Relaxed structures: Ca2AuN

The amount of Bi in Ca2AuN was varied, by putting it in place of one Au atom in cells of 32 and 16 atoms. In each cell the atoms and the lattice relaxed.

Bi substituting for Au in Ca2AuN (Cmcm), 12.5% Bi, spin-polarized, relaxed in r2SCAN (VASP):
32
Lattice="-7.0939 -0.0003 4.9579 -7.0939 -0.0003 -4.9579 -1.7739 -9.1825 4.9579" pbc="T T T"
N -8.853 -5.613 -1.239
Ca -7.076 -3.971 -1.239
Bi -3.544 -0.754 -1.239
Au -7.076 -0.737 -1.239
Au -10.656 -0.637 -1.239
Au -8.886 -8.446 1.24
Ca -12.416 -5.208 1.234
Ca -8.867 -5.211 1.233
Ca -5.322 -5.208 1.245
N -10.644 -3.563 1.19
N -7.092 -3.571 1.239
Ca -12.436 -1.951 1.176
Ca -8.847 -1.956 1.17
N -3.55 -3.563 1.289
Ca -5.342 -1.951 1.303
Ca -1.753 -1.956 1.309
Ca -14.186 -7.25 3.718
Ca -10.64 -7.256 3.718
Ca -7.124 -7.212 3.718
Ca -3.52 -7.212 3.718
N -12.409 -5.619 3.718
N -8.878 -5.61 3.718
N -5.33 -5.627 3.718
Ca -10.639 -3.988 3.718
Ca -7.117 -3.959 3.718
Ca -3.546 -3.98 3.718
Au -7.095 -0.731 3.718
Au -12.395 -8.48 6.186
Au -5.301 -8.479 6.209
Au -8.886 -8.446 6.197
Ca -8.867 -5.211 6.204
N -7.092 -3.571 6.198

Bi substituting for Au in Ca2AuN (Cmcm), 12.5% Bi, spin-polarized, relaxed in PBEsol (VASP):
32
Lattice="-6.9976 -0.0015 4.9144 -6.9976 -0.0015 -4.9144 -1.7514 -9.1034 4.9144" pbc="T T T"
N -8.734 -5.554 -1.229
Ca -6.97 -3.933 -1.229
Au -6.869 -0.718 -1.229
Bi -3.485 -0.744 -1.229
Au -10.511 -0.644 -1.229
Ca -12.271 -1.934 1.146
Ca -8.723 -1.939 1.134
Au -8.762 -8.394 1.229
Ca -12.248 -5.177 1.22
Ca -8.747 -5.18 1.222
Ca -5.251 -5.175 1.237
N -10.5 -3.534 1.189
N -6.996 -3.545 1.225
N -3.502 -3.532 1.268
Ca -5.274 -1.933 1.311
Ca -1.725 -1.937 1.323
Ca -14.004 -7.202 3.686
Ca -10.487 -7.209 3.686
Ca -7.023 -7.138 3.686
Ca -3.477 -7.133 3.686
N -12.242 -5.593 3.686
N -8.759 -5.559 3.686
N -5.258 -5.557 3.686
Ca -10.499 -3.951 3.686
Ca -7.032 -3.906 3.686
Ca -3.498 -3.924 3.686
Au -7.119 -0.714 3.686
Au -12.234 -8.414 6.126
Au -8.762 -8.394 6.143
Ca -8.747 -5.18 6.149
N -6.996 -3.545 6.146
Au -5.237 -8.412 6.16

Bi substituting for Au in Ca2AuN (Cmcm), 25% Bi, spin-polarized, relaxed in r2SCAN (VASP) (doubtful: the cells may differ in a second way, such as a distortion that only some of them made, so their differences needn't come from the stated change):
16
Lattice="-3.5092 0.0017 5.0062 3.5092 -0.0017 5.0062 1.75 9.357 0" pbc="T T T"
Au -0.021 0.748 1.312
Ca -0.006 4.042 1.255
N 1.747 5.693 1.281
Ca -1.734 2.018 3.755
Ca 1.727 2.061 3.755
N -0.01 3.683 3.755
Ca 1.768 5.314 3.755
Au 1.922 8.685 3.755
Au -0.021 0.748 6.197
N 1.747 5.693 6.228
Ca -0.008 7.296 6.217
Ca -0.006 4.042 6.255
Ca 3.501 7.294 6.299
N 0 3.64 8.761
Ca 1.734 5.282 8.761
Bi 1.661 8.618 8.761

Bi substituting for Au in Ca2AuN (Cmcm), 25% Bi, spin-polarized, relaxed in PBEsol (VASP) (doubtful: the cells may differ in a second way, such as a distortion that only some of them made, so their differences needn't come from the stated change):
16
Lattice="-3.4652 0.0023 4.967 3.4652 -0.0023 4.967 1.7265 9.2626 0" pbc="T T T"
Ca -0.008 3.991 1.244
Au -0.023 0.71 1.301
N 1.724 5.636 1.267
Ca -1.709 1.992 3.725
Ca 1.701 2.046 3.725
N -0.011 3.651 3.725
Ca 1.747 5.281 3.725
Au 1.93 8.62 3.725
Au -0.023 0.71 6.15
Ca -0.008 3.991 6.207
N 1.724 5.636 6.184
Ca -0.01 7.23 6.156
Ca 3.455 7.227 6.262
N -0.002 3.609 8.692
Ca 1.71 5.238 8.692
Bi 1.614 8.534 8.692
